Relaxed structures: YRuAl11

In YRuAl11, one Y atom in 4 was replaced by Sc, Sr or Lu. All runs used one cell of 52 atoms, in which the atoms and the lattice relaxed.

YRuAl11 (C2/m), relaxed in r2SCAN:
{"group": "C2/m", "cell": {"a": 5.197, "b": 12.611, "c": 7.035, "beta": 110.86}, "sites": [["Al", "2c", 0, 0, 0.5], ["Al", "4e", 0.25, 0.25, 0], ["Al", "8j", 0.1072, 0.3918, 0.2242], ["Al", "8j", 0.1876, 0.1734, 0.3591], ["Ru", "2d", 0, 0.5, 0.5], ["Y", "2a", 0, 0, 0]]}

YRuAl11 (C2/m), relaxed in PBEsol:
{"group": "C2/m", "cell": {"a": 5.201, "b": 12.601, "c": 7.041, "beta": 110.87}, "sites": [["Al", "2c", 0, 0, 0.5], ["Al", "4e", 0.25, 0.25, 0], ["Al", "8j", 0.1058, 0.3925, 0.2227], ["Al", "8j", 0.1881, 0.1729, 0.3592], ["Ru", "2d", 0, 0.5, 0.5], ["Y", "2a", 0, 0, 0]]}

YRuAl11 (C2/m), relaxed in HISS:
{"group": "C2/m", "cell": {"a": 5.191, "b": 12.591, "c": 7.039, "beta": 110.78}, "sites": [["Al", "2c", 0, 0, 0.5], ["Al", "4e", 0.25, 0.25, 0], ["Al", "8j", 0.1069, 0.3919, 0.2252], ["Al", "8j", 0.1888, 0.1726, 0.3599], ["Ru", "2d", 0, 0.5, 0.5], ["Y", "2a", 0, 0, 0]]}

YRuAl11 (C2/m), relaxed in HSE06:
{"group": "C2/m", "cell": {"a": 5.208, "b": 12.619, "c": 7.068, "beta": 110.72}, "sites": [["Al", "2c", 0, 0, 0.5], ["Al", "4e", 0.25, 0.25, 0], ["Al", "8j", 0.1068, 0.392, 0.2248], ["Al", "8j", 0.1889, 0.1726, 0.3601], ["Ru", "2d", 0, 0.5, 0.5], ["Y", "2a", 0, 0, 0]]}

Sc substituting for Y in YRuAl11 (C2/m), 1 in 4, relaxed in r2SCAN:
{"group": "C2/m", "cell": {"a": 16.604, "b": 12.601, "c": 10.382, "beta": 127.89}, "sites": [["Al", "4i", 0.2481, 0, 0.6229], ["Al", "4i", 0.2492, 0.5, 0.8749], ["Al", "8j", 0, 0.2504, 0.1247], ["Al", "8j", 0.0005, 0.2495, 0.3753], ["Al", "8j", 0.1101, 0.1072, 0.3553], ["Al", "8j", 0.1107, 0.1073, 0.86], ["Al", "8j", 0.1125, 0.3915, 0.61], ["Al", "8j", 0.1126, 0.3918, 0.1106], ["Al", "8j", 0.1773, 0.1716, 0.1801], ["Al", "8j", 0.1796, 0.3265, 0.9337], ["Al", "8j", 0.1799, 0.1743, 0.6845], ["Al", "8j", 0.1802, 0.3268, 0.4344], ["Ru", "4i", 0.2486, 0, 0.3728], ["Ru", "4i", 0.2491, 0, 0.874], ["Sc", "2a", 0, 0, 0], ["Y", "2c", 0, 0, 0.5], ["Y", "4i", 0, 0.5, 0.2508]]}

Sc substituting for Y in YRuAl11 (C2/m), 1 in 4, relaxed in PBEsol:
{"group": "C2/m", "cell": {"a": 16.619, "b": 12.597, "c": 10.392, "beta": 127.9}, "sites": [["Al", "4i", 0.2479, 0, 0.6227], ["Al", "4i", 0.249, 0.5, 0.8747], ["Al", "8j", 0.0001, 0.2507, 0.1249], ["Al", "8j", 0.0006, 0.2494, 0.3754], ["Al", "8j", 0.1094, 0.1066, 0.3541], ["Al", "8j", 0.1101, 0.1067, 0.8592], ["Al", "8j", 0.1116, 0.3922, 0.6088], ["Al", "8j", 0.1119, 0.3926, 0.1096], ["Al", "8j", 0.1773, 0.1711, 0.1802], ["Al", "8j", 0.1796, 0.327, 0.9338], ["Al", "8j", 0.1799, 0.1738, 0.6848], ["Al", "8j", 0.1803, 0.3274, 0.4347], ["Ru", "4i", 0.2487, 0, 0.3729], ["Ru", "4i", 0.249, 0, 0.874], ["Sc", "2a", 0, 0, 0], ["Y", "2c", 0, 0, 0.5], ["Y", "4i", 0, 0.5, 0.2507]]}

Sc substituting for Y in YRuAl11 (C2/m), 1 in 4, relaxed in HISS:
{"group": "C2/m", "cell": {"a": 16.597, "b": 12.582, "c": 10.373, "beta": 127.81}, "sites": [["Al", "4i", 0.2479, 0, 0.6228], ["Al", "4i", 0.2488, 0.5, 0.8747], ["Al", "8j", 0.0001, 0.2505, 0.1248], ["Al", "8j", 0.0007, 0.2494, 0.3754], ["Al", "8j", 0.1105, 0.1071, 0.3553], ["Al", "8j", 0.1112, 0.1071, 0.8602], ["Al", "8j", 0.1131, 0.392, 0.1107], ["Al", "8j", 0.1131, 0.3915, 0.61], ["Al", "8j", 0.1776, 0.1708, 0.1807], ["Al", "8j", 0.1799, 0.3272, 0.9343], ["Al", "8j", 0.1802, 0.1736, 0.6855], ["Al", "8j", 0.1808, 0.3277, 0.4354], ["Ru", "4i", 0.2482, 0, 0.3724], ["Ru", "4i", 0.2491, 0, 0.8741], ["Sc", "2a", 0, 0, 0], ["Y", "2c", 0, 0, 0.5], ["Y", "4i", 0, 0.5, 0.2513]]}

Sc substituting for Y in YRuAl11 (C2/m), 1 in 4, relaxed in HSE06:
{"group": "C2/m", "cell": {"a": 16.657, "b": 12.612, "c": 10.406, "beta": 127.76}, "sites": [["Al", "4i", 0.2477, 0, 0.6226], ["Al", "4i", 0.2488, 0.5, 0.8746], ["Al", "8j", 0.0001, 0.2506, 0.1248], ["Al", "8j", 0.0007, 0.2494, 0.3754], ["Al", "8j", 0.1102, 0.107, 0.3549], ["Al", "8j", 0.111, 0.1071, 0.8601], ["Al", "8j", 0.1129, 0.3916, 0.6099], ["Al", "8j", 0.1129, 0.3921, 0.1107], ["Al", "8j", 0.1776, 0.1708, 0.1807], ["Al", "8j", 0.18, 0.3272, 0.9344], ["Al", "8j", 0.1804, 0.1736, 0.6857], ["Al", "8j", 0.1809, 0.3277, 0.4355], ["Ru", "4i", 0.2482, 0, 0.3725], ["Ru", "4i", 0.249, 0, 0.8741], ["Sc", "2a", 0, 0, 0], ["Y", "2c", 0, 0, 0.5], ["Y", "4i", 0, 0.5, 0.2513]]}

Sr substituting for Y in YRuAl11 (C2/m), 1 in 4, relaxed in r2SCAN:
{"group": "C2/m", "cell": {"a": 16.709, "b": 12.652, "c": 10.42, "beta": 127.81}, "sites": [["Al", "4i", 0.248, 0.5, 0.373], ["Al", "4i", 0.249, 0.5, 0.8741], ["Al", "8j", 0.0001, 0.2512, 0.1261], ["Al", "8j", 0.0002, 0.2502, 0.6248], ["Al", "8j", 0.1109, 0.3925, 0.6083], ["Al", "8j", 0.1119, 0.392, 0.1088], ["Al", "8j", 0.1144, 0.1101, 0.8599], ["Al", "8j", 0.1146, 0.1098, 0.3637], ["Al", "8j", 0.1788, 0.3268, 0.433], ["Al", "8j", 0.1791, 0.1728, 0.6822], ["Al", "8j", 0.1792, 0.3268, 0.933], ["Al", "8j", 0.1824, 0.1747, 0.1874], ["Ru", "4i", 0.2478, 0.5, 0.6215], ["Ru", "4i", 0.2496, 0.5, 0.1252], ["Sr", "2a", 0, 0, 0], ["Y", "2c", 0, 0, 0.5], ["Y", "4i", 0.0001, 0.5, 0.7521]]}

Sr substituting for Y in YRuAl11 (C2/m), 1 in 4, relaxed in PBEsol:
{"group": "C2/m", "cell": {"a": 16.717, "b": 12.639, "c": 10.428, "beta": 127.83}, "sites": [["Al", "4i", 0.2479, 0.5, 0.3729], ["Al", "4i", 0.2493, 0.5, 0.8743], ["Al", "8j", 0.0001, 0.251, 0.126], ["Al", "8j", 0.0003, 0.2502, 0.6249], ["Al", "8j", 0.1102, 0.3931, 0.6073], ["Al", "8j", 0.1111, 0.3926, 0.1077], ["Al", "8j", 0.1133, 0.1092, 0.8585], ["Al", "8j", 0.1137, 0.1089, 0.3626], ["Al", "8j", 0.1787, 0.3272, 0.4332], ["Al", "8j", 0.1791, 0.1722, 0.6824], ["Al", "8j", 0.1793, 0.3274, 0.9334], ["Al", "8j", 0.1823, 0.1742, 0.1876], ["Ru", "4i", 0.2477, 0.5, 0.6213], ["Ru", "4i", 0.2495, 0.5, 0.1251], ["Sr", "2a", 0, 0, 0], ["Y", "2c", 0, 0, 0.5], ["Y", "4i", 0.0001, 0.5, 0.752]]}

Sr substituting for Y in YRuAl11 (C2/m), 1 in 4, relaxed in HISS:
{"group": "C2/m", "cell": {"a": 16.697, "b": 12.631, "c": 10.412, "beta": 127.75}, "sites": [["Al", "4i", 0.2481, 0.5, 0.3731], ["Al", "4i", 0.2491, 0.5, 0.8742], ["Al", "8j", 0.0001, 0.2512, 0.1261], ["Al", "8j", 0.0002, 0.2502, 0.6249], ["Al", "8j", 0.1112, 0.3928, 0.6082], ["Al", "8j", 0.1123, 0.3922, 0.1088], ["Al", "8j", 0.1146, 0.1099, 0.8598], ["Al", "8j", 0.1148, 0.1095, 0.3633], ["Al", "8j", 0.179, 0.3276, 0.4337], ["Al", "8j", 0.1796, 0.3276, 0.9339], ["Al", "8j", 0.1796, 0.1721, 0.6832], ["Al", "8j", 0.1825, 0.1737, 0.1881], ["Ru", "4i", 0.2475, 0.5, 0.6211], ["Ru", "4i", 0.2497, 0.5, 0.1254], ["Sr", "2a", 0, 0, 0], ["Y", "2c", 0, 0, 0.5], ["Y", "4i", 0.0002, 0.5, 0.7525]]}

Sr substituting for Y in YRuAl11 (C2/m), 1 in 4, relaxed in HSE06:
{"group": "C2/m", "cell": {"a": 16.762, "b": 12.657, "c": 10.446, "beta": 127.68}, "sites": [["Al", "4i", 0.2478, 0.5, 0.3729], ["Al", "4i", 0.2492, 0.5, 0.8743], ["Al", "8j", 0.0001, 0.2511, 0.1262], ["Al", "8j", 0.0002, 0.2502, 0.6249], ["Al", "8j", 0.111, 0.3928, 0.6082], ["Al", "8j", 0.1121, 0.3922, 0.1086], ["Al", "8j", 0.1145, 0.1099, 0.8597], ["Al", "8j", 0.1148, 0.1094, 0.3635], ["Al", "8j", 0.1791, 0.3275, 0.4338], ["Al", "8j", 0.1796, 0.3276, 0.934], ["Al", "8j", 0.1796, 0.172, 0.6831], ["Al", "8j", 0.1828, 0.1738, 0.1884], ["Ru", "4i", 0.2475, 0.5, 0.621], ["Ru", "4i", 0.2496, 0.5, 0.1253], ["Sr", "2a", 0, 0, 0], ["Y", "2c", 0, 0, 0.5], ["Y", "4i", 0.0002, 0.5, 0.7525]]}

Lu substituting for Y in YRuAl11 (C2/m), 1 in 4, relaxed in r2SCAN:
{"group": "C2/m", "cell": {"a": 16.623, "b": 12.606, "c": 10.391, "beta": 127.9}, "sites": [["Al", "4i", 0.249, 0, 0.6239], ["Al", "4i", 0.2495, 0.5, 0.875], ["Al", "8j", 0, 0.25, 0.8753], ["Al", "8j", 0.0003, 0.2499, 0.3751], ["Al", "8j", 0.1109, 0.1077, 0.3574], ["Al", "8j", 0.1112, 0.1076, 0.8597], ["Al", "8j", 0.1123, 0.3918, 0.11], ["Al", "8j", 0.1124, 0.3917, 0.6097], ["Al", "8j", 0.1784, 0.1726, 0.1817], ["Al", "8j", 0.1796, 0.3265, 0.9337], ["Al", "8j", 0.1797, 0.1739, 0.684], ["Al", "8j", 0.1799, 0.3268, 0.4339], ["Lu", "2a", 0, 0, 0], ["Ru", "4i", 0.2489, 0, 0.3734], ["Ru", "4i", 0.2494, 0, 0.8744], ["Y", "2c", 0, 0, 0.5], ["Y", "4i", 0.0002, 0.5, 0.7497]]}

Lu substituting for Y in YRuAl11 (C2/m), 1 in 4, relaxed in PBEsol:
{"group": "C2/m", "cell": {"a": 16.636, "b": 12.603, "c": 10.403, "beta": 127.91}, "sites": [["Al", "4i", 0.2489, 0, 0.6239], ["Al", "4i", 0.2492, 0.5, 0.8747], ["Al", "8j", 0, 0.2501, 0.1248], ["Al", "8j", 0.0003, 0.2497, 0.3751], ["Al", "8j", 0.1103, 0.1072, 0.3563], ["Al", "8j", 0.1105, 0.107, 0.8589], ["Al", "8j", 0.1114, 0.3924, 0.6084], ["Al", "8j", 0.1116, 0.3926, 0.109], ["Al", "8j", 0.1786, 0.1721, 0.182], ["Al", "8j", 0.1796, 0.1733, 0.6843], ["Al", "8j", 0.1796, 0.327, 0.9339], ["Al", "8j", 0.1799, 0.3274, 0.4341], ["Lu", "2a", 0, 0, 0], ["Ru", "4i", 0.249, 0, 0.3736], ["Ru", "4i", 0.2493, 0, 0.8743], ["Y", "2c", 0, 0, 0.5], ["Y", "4i", 0.0002, 0.5, 0.7499]]}

Lu substituting for Y in YRuAl11 (C2/m), 1 in 4, relaxed in HISS:
{"group": "C2/m", "cell": {"a": 16.622, "b": 12.59, "c": 10.383, "beta": 127.79}, "sites": [["Al", "4i", 0.2491, 0, 0.6241], ["Al", "4i", 0.2492, 0.5, 0.8747], ["Al", "8j", 0, 0.25, 0.8752], ["Al", "8j", 0.0003, 0.2498, 0.3751], ["Al", "8j", 0.1116, 0.1078, 0.3579], ["Al", "8j", 0.1119, 0.1076, 0.8598], ["Al", "8j", 0.1127, 0.392, 0.11], ["Al", "8j", 0.1129, 0.3918, 0.6097], ["Al", "8j", 0.1791, 0.172, 0.1828], ["Al", "8j", 0.1799, 0.3273, 0.9344], ["Al", "8j", 0.18, 0.173, 0.6847], ["Al", "8j", 0.1803, 0.3276, 0.4347], ["Lu", "2a", 0, 0, 0], ["Ru", "4i", 0.2488, 0, 0.3734], ["Ru", "4i", 0.2496, 0, 0.8746], ["Y", "2c", 0, 0, 0.5], ["Y", "4i", 0.0001, 0.5, 0.7495]]}

Lu substituting for Y in YRuAl11 (C2/m), 1 in 4, relaxed in HSE06:
{"group": "C2/m", "cell": {"a": 16.683, "b": 12.619, "c": 10.417, "beta": 127.74}, "sites": [["Al", "4i", 0.2491, 0, 0.6241], ["Al", "4i", 0.2492, 0.5, 0.8747], ["Al", "8j", 0, 0.2501, 0.8752], ["Al", "8j", 0.0003, 0.2499, 0.3751], ["Al", "8j", 0.1114, 0.1077, 0.3578], ["Al", "8j", 0.1117, 0.1075, 0.8597], ["Al", "8j", 0.1125, 0.3921, 0.1099], ["Al", "8j", 0.1127, 0.3919, 0.6095], ["Al", "8j", 0.1792, 0.172, 0.1829], ["Al", "8j", 0.18, 0.3273, 0.9346], ["Al", "8j", 0.1801, 0.173, 0.6848], ["Al", "8j", 0.1804, 0.3276, 0.4348], ["Lu", "2a", 0, 0, 0], ["Ru", "4i", 0.2487, 0, 0.3734], ["Ru", "4i", 0.2495, 0, 0.8745], ["Y", "2c", 0, 0, 0.5], ["Y", "4i", 0.0002, 0.5, 0.7495]]}
